Relaxed structures: Co8GeSi7

In Co8GeSi7, one Co atom in 16 (site 4 of 4) was replaced by Fe or Pt. All runs used one cell of 32 atoms, in which the atoms and the lattice relaxed.

Co8GeSi7 (R3), relaxed in PBEsol (VASP):
{"group": "R3", "cell": {"a": 6.229, "c": 15.313}, "sites": [["Co", "3a", 0, 0, 0.4271], ["Co", "3a", 0, 0, 0.926], ["Co", "9b", 0.0226, 0.2589, 0.6904], ["Co", "9b", 0.0277, 0.2666, 0.1922], ["Ge", "3a", 0, 0, 0.0786], ["Si", "3a", 0, 0, 0.5781], ["Si", "9b", 0.1056, 0.7087, 0.9731], ["Si", "9b", 0.1069, 0.7106, 0.4743]]}

Fe substituting for Co (site 4 of 4) in Co8GeSi7 (R3), 1 in 16, relaxed in PBEsol (VASP):
{"group": "R3", "cell": {"a": 6.234, "c": 30.617}, "sites": [["Co", "3a", 0, 0, 0.037], ["Co", "3a", 0, 0, 0.5369], ["Co", "3a", 0, 0, 0.7864], ["Co", "9b", 0.022, 0.7636, 0.1548], ["Co", "9b", 0.0232, 0.7656, 0.6549], ["Co", "9b", 0.0253, 0.7613, 0.9041], ["Co", "9b", 0.0272, 0.7609, 0.404], ["Fe", "3a", 0, 0, 0.2858], ["Ge", "3a", 0, 0, 0.4607], ["Ge", "3a", 0, 0, 0.9609], ["Si", "3a", 0, 0, 0.2109], ["Si", "3a", 0, 0, 0.711], ["Si", "9b", 0.1059, 0.3968, 0.5135], ["Si", "9b", 0.1071, 0.3965, 0.7627], ["Si", "9b", 0.1075, 0.3955, 0.263], ["Si", "9b", 0.1076, 0.3981, 0.0131]]}

Pt substituting for Co (site 4 of 4) in Co8GeSi7 (R3), 1 in 16, relaxed in PBEsol (VASP):
{"group": "R3", "cell": {"a": 6.264, "c": 30.895}, "sites": [["Co", "3a", 0, 0, 0.0374], ["Co", "3a", 0, 0, 0.5365], ["Co", "3a", 0, 0, 0.7865], ["Co", "9b", 0.0232, 0.7621, 0.154], ["Co", "9b", 0.0242, 0.7655, 0.6553], ["Co", "9b", 0.0287, 0.7605, 0.4043], ["Co", "9b", 0.0294, 0.7626, 0.9028], ["Ge", "3a", 0, 0, 0.4605], ["Ge", "3a", 0, 0, 0.9605], ["Pt", "3a", 0, 0, 0.2867], ["Si", "3a", 0, 0, 0.2075], ["Si", "3a", 0, 0, 0.7115], ["Si", "9b", 0.0953, 0.388, 0.0162], ["Si", "9b", 0.1056, 0.397, 0.5129], ["Si", "9b", 0.1065, 0.3959, 0.7633], ["Si", "9b", 0.1113, 0.412, 0.2621]]}
